Relaxed structures: KLaHf2O6

In KLaHf2O6, every La atom was replaced by Sc or Fe. Each began in the structure of KLaHf2O6, and the atoms and the lattice relaxed within its symmetry.

KFeHf2O6 (Amm2), spin-polarized, unstable to distortion according to a learned potential, relaxed in PBE (VASP):
{"group": "Amm2", "cell": {"a": 8.166, "b": 5.696, "c": 6.032}, "sites": [["Fe", "2a", 0, 0, 0.8399], ["Hf", "4c", 0.2499, 0, 0.5025], ["K", "2b", 0.5, 0, 0.9945], ["O", "2a", 0, 0, 0.5323], ["O", "2b", 0.5, 0, 0.5054], ["O", "8f", 0.2124, 0.2249, 0.7952]]}
